Relaxed structures: Hf5C2N3

Films of Hf5C2N3 with (110) faces were cut to different thicknesses. Each has the bulk's composition, and bare surfaces. Indices refer to the conventional cell of the ordered crystal (I4/mmm). On the cubic axes of the simpler crystal in which C and N aren't told apart, (110) is of the type {100}. The in-plane lattice was held at the bulk's, and all atoms relaxed.

The (110) surface of Hf5C2N3 (I4/mmm), 4.5 Å film, relaxed in PBEsol (Quantum ESPRESSO):
20
Lattice="4.543 0 0 -2.2715 11.359 0 0 0 15.2688" pbc="T T F"
C 2.271 2.288 6.43
C 0 9.071 6.43
N 0 0 6.51
N 0 4.556 6.536
N 2.271 6.803 6.536
Hf 2.271 0 6.574
Hf 0 2.255 6.575
Hf 2.271 4.519 6.574
Hf 0 6.84 6.574
Hf 2.271 9.104 6.575
Hf 0 0 8.694
Hf 2.271 2.255 8.694
Hf 0 4.519 8.695
N 2.271 4.556 8.732
N 0 6.803 8.732
Hf 2.271 6.84 8.695
Hf 0 9.104 8.694
N 2.271 0 8.758
C 0 2.288 8.839
C 2.271 9.071 8.839

The (110) surface of Hf5C2N3 (I4/mmm), 6.8 Å film, relaxed in PBEsol (Quantum ESPRESSO):
30
Lattice="4.543 0 0 -2.2715 11.359 0 0 0 17.5375" pbc="T T F"
C 2.271 2.29 6.42
C 0 9.069 6.42
N 0 0 6.494
N 0 4.563 6.488
N 2.271 6.796 6.488
Hf 2.271 0 6.615
Hf 0 2.261 6.578
Hf 2.271 4.53 6.632
Hf 0 6.829 6.632
Hf 2.271 9.098 6.578
Hf 0 0 8.769
N 2.271 0 8.769
C 0 2.267 8.769
Hf 2.271 2.274 8.769
Hf 0 4.526 8.769
N 2.271 4.552 8.769
N 0 6.807 8.769
Hf 2.271 6.833 8.769
Hf 0 9.085 8.769
C 2.271 9.092 8.769
Hf 2.271 0 10.923
Hf 2.271 4.53 10.906
Hf 0 6.829 10.906
N 0 0 11.044
Hf 0 2.261 10.96
N 0 4.563 11.049
N 2.271 6.796 11.049
Hf 2.271 9.098 10.96
C 2.271 2.29 11.117
C 0 9.069 11.117

The (110) surface of Hf5C2N3 (I4/mmm), 9.1 Å film, relaxed in PBEsol (Quantum ESPRESSO):
40
Lattice="4.543 0 0 -2.2715 11.359 0 0 0 19.8063" pbc="T T F"
C 2.271 2.29 6.413
C 0 9.069 6.413
N 0 0 6.522
N 0 4.572 6.533
N 2.271 6.787 6.533
Hf 2.271 0 6.596
Hf 0 2.255 6.573
Hf 2.271 4.526 6.616
Hf 0 6.833 6.616
Hf 2.271 9.104 6.573
N 2.271 0 8.697
C 0 2.267 8.712
N 2.271 4.554 8.697
N 0 6.805 8.697
C 2.271 9.092 8.712
Hf 0 0 8.818
Hf 2.271 2.266 8.804
Hf 0 4.521 8.829
Hf 2.271 6.838 8.829
Hf 0 9.093 8.804
Hf 2.271 0 10.988
Hf 0 2.266 11.002
Hf 2.271 4.521 10.978
Hf 0 6.838 10.978
Hf 2.271 9.093 11.002
N 0 0 11.11
C 2.271 2.267 11.094
N 0 4.554 11.109
N 2.271 6.805 11.109
C 0 9.092 11.094
Hf 0 0 13.211
Hf 2.271 2.255 13.233
Hf 0 4.526 13.19
Hf 2.271 6.833 13.19
Hf 0 9.104 13.233
N 2.271 0 13.285
N 2.271 4.572 13.273
N 0 6.787 13.273
C 0 2.29 13.393
C 2.271 9.069 13.393
